Ca2TiVO6 (P-1)

The starting structure is that of Sr2TiMnO6 (Fm-3m), with Mn replaced by V, and Sr replaced by Ca.

VASP relaxed the atoms and the lattice in PBE+U, with PBE PAW potentials (O, Ca_pv, Ti_pv, V_pv), a 520 eV cutoff, Gaussian smearing of 0.05 eV, U = 3.25 eV on V d and 5×5×5 k-points along the computed cell's own vectors. r2SCAN was run once at that geometry, with no U, from the same starting spins. The spins are collinear and spin–orbit coupling is left out, so no moment has an orbital part. An atom's moment is the part within a sphere round it, so the atoms' moments needn't add up to the cell's. In a test, such moments on V to Ni lay typically 0.2 to 0.4 μB from measured ordered moments. In a test, a search of spin orders like the one below ended with antiparallel spins for three in four known antiferromagnets, and with parallel ones for seven in eight ferromagnets.

Computing times, on virtual CPUs of a shared Intel Xeon server
Method | k-points | Work | Runs | Total CPU time
PBE+U (VASP) | 5×5×5 | 1 cell of 20 atoms, relaxed | 43 | 39 h
r2SCAN (VASP) | 5×5×5 | 1 cell of 20 atoms, fixed geometry | 1 | 1.8 h
A total includes any relaxation, mostly from another method's geometry, and further runs for band edges, spin states, other properties or references, whose cells and meshes can differ.

The PBE+U formation energy is against the pure elements, each relaxed by the same method but with no U on V. It includes the fitted corrections of Wang et al. (2021) that the Materials Project uses: −0.687 eV for each O and −1.700 eV for each V. In a test on known compounds, such values lay typically 0.05 eV per atom from measured enthalpies, and over 0.18 in one case of ten. It doesn't show whether the crystal is stable against other compounds.

Property | Method and value
Net spin moment of the 20-atom cell | PBE+U gives 0.00 μB, r2SCAN gives 0.00 μB
Formation energy | PBE+U gives −3.248 eV/atom
Volume | PBE+U gives 11.41 Å³ per atom

In PBE+U the state given has antiparallel spins that cancel, and a gap at the computed k-points. Its spins started with sizes of 3 μB on V. The cell was doubled to hold this order. The crystal was first relaxed from a start with parallel spins, and two other patterns of signs were then tried at that geometry. The lower lay 15 meV per atom of V below the first state, so it was relaxed in its turn and was taken further. The first had parallel spins, with a net moment of 2.00 μB for this cell. An order that wasn't tried may lie lower. While the symmetry was kept, the lowest of these states had partly filled d levels and no gap. So it was relaxed again with no symmetry, which lets the d orbitals fill otherwise. That lowered it by 81 meV per atom, and gave the structure and values here. The orders weren't compared again. Any distortions of under 0.02 Å were then averaged out. The crystal started in the space group Fm-3m and ended in P-1. That change may belong to this one state at 0 K, and need not be seen in a sample.

The crystal is triclinic (P-1). Its 20-atom cell in POSCAR format:
Ca2TiVO6
1.0
-3.8509 0.001 -3.8413
0.0124 -3.8552 -3.8527
-3.8548 -3.8249 7.6875
O Ca Ti V
12 4 2 2
Direct
0.5901 0.1177 0.9011
0.8763 0.4193 0.6042
0.1279 0.6722 0.8509
0.3334 0.8697 0.6438
0.0345 0.2224 0.8758
0.4514 0.3008 0.6284
0.123 0.585 0.3956
0.4092 0.8866 0.0987
0.6659 0.1346 0.3561
0.8714 0.3321 0.1489
0.5479 0.7035 0.3714
0.9648 0.7819 0.124
0.8793 0.8697 0.6188
0.6077 0.6412 0.8684
0.3916 0.3631 0.1315
0.12 0.1346 0.3811
0.2513 0.2501 0.7546
0.748 0.7542 0.2453
0.9997 0.0022 0.9999
0.4997 0.5022 0.4999

Spin moments in μB, in the same order of atoms:
PBE+U: 0.00 0.03 −0.03 0.00 0.00 0.00 0.03 0.00 0.00 −0.03 0.00 0.00 0.00 0.00 0.00 0.00 0.00 0.00 0.98 −0.97
r2SCAN: 0.01 0.03 −0.04 −0.01 0.01 −0.01 0.03 0.01 −0.01 −0.04 −0.01 0.01 0.00 0.00 0.00 0.00 0.00 0.00 0.93 −0.92